Crystal record: Ba3Co4Pt4 (Cmcm)

The starting structure is that of Ba3Pt4Al4 (Cmcm), with Al replaced by Co.

VASP relaxed the atoms and the lattice in PBE, with PBE PAW potentials (Co, Ba_sv_GW, Pt), a 520 eV cutoff, Gaussian smearing of 0.1 eV and 4×4×2 k-points along the computed cell's own vectors. The spins are collinear and spin–orbit coupling is left out, so no moment has an orbital part. An atom's moment is the part within a sphere round it, so the atoms' moments needn't add up to the cell's. In a test, such moments on V to Ni lay typically 0.2 to 0.4 μB from measured ordered moments. In a test, a search of spin orders like the one below ended with antiparallel spins for three in four known antiferromagnets, and with parallel ones for seven in eight ferromagnets.

Computing times, on virtual CPUs of a shared server
Method | k-points | Work | Runs | Total CPU time
PBE (VASP) | 4×4×2 | 1 cell of 22 atoms, relaxed | 4 | 14 h
A total includes any relaxation, mostly from another method's geometry, and further runs for band edges, spin states, other properties or references, whose cells and meshes can differ.

The PBE formation energy is against the pure elements, each relaxed by the same method, and has no fitted corrections. In a test on known compounds, such values lay typically 0.05 eV per atom from measured enthalpies, and over 0.18 in one case of ten. It doesn't show whether the crystal is stable against other compounds.

The crystal is orthorhombic, Cmcm (No. 63), with a = 10.468 Å, b = 7.863 Å, c = 11.758 Å. These and the sites are of the conventional cell, and the computed one has 22 atoms.

Element | Site | Position | Spin moment in PBE (μB)
Co | 8g | 0.3848, 0.0742, 1/4 | 1.63
Co | 8f | 0, 0.3594, 0.1466 | 1.70
Ba | 8e | 0.2238, 0, 0 | −0.02
Ba | 4c | 0, 0.0380, 3/4 | −0.02
Pt | 8g | 0.2069, 0.2705, 1/4 | 0.24
Pt | 8f | 0, 0.6692, 0.0612 | 0.20

Property | Method and value
Net spin moment of the 22-atom cell | PBE gives 14.49 μB
Formation energy | PBE gives −0.219 eV/atom
Volume | PBE gives 22.00 Å³ per atom

In PBE the state given has parallel spins, and no gap or one of under 0.1 eV. Its spins started with sizes of 2.5 μB on Co. The crystal was first relaxed from a start with parallel spins, and two other patterns of signs were then tried at that geometry. The first state is the one given. The nearest other had antiparallel spins that cancel, and lay 22 meV per atom of Co above it. An order that wasn't tried may lie lower. The relaxation kept the symmetry of the atoms and their starting spins. Any distortions of under 0.02 Å were then averaged out.